Relaxed structures: ErS

Biaxial strain was applied to ErS in the (001) plane. Positive strain is tensile. The atoms and the rest of the lattice relaxed, so that the only stress is the imposed one.

ErS (F-43m), -0.75% biaxial strain in the (001) plane, spin-polarized, relaxed in PBE (VASP):
{"group": "I-4m2", "cell": {"a": 4.367, "c": 6.288}, "sites": [["Er", "2a", 0, 0, 0], ["S", "2c", 0, 0.5, 0.25]]}

ErS (F-43m), -1.5% biaxial strain in the (001) plane, spin-polarized, relaxed in PBE (VASP):
{"group": "I-4m2", "cell": {"a": 4.334, "c": 6.364}, "sites": [["Er", "2a", 0, 0, 0], ["S", "2c", 0, 0.5, 0.25]]}

ErS (F-43m), -2.25% biaxial strain in the (001) plane, spin-polarized, relaxed in PBE (VASP):
{"group": "I-4m2", "cell": {"a": 4.301, "c": 6.428}, "sites": [["Er", "2a", 0, 0, 0], ["S", "2c", 0, 0.5, 0.25]]}

ErS (F-43m), -2.25% biaxial strain in the (001) plane, other dimensions held, spin-polarized, relaxed in PBE (VASP):
{"group": "I-4m2", "cell": {"a": 4.301, "c": 6.223}, "sites": [["Er", "2a", 0, 0, 0], ["S", "2c", 0, 0.5, 0.25]]}
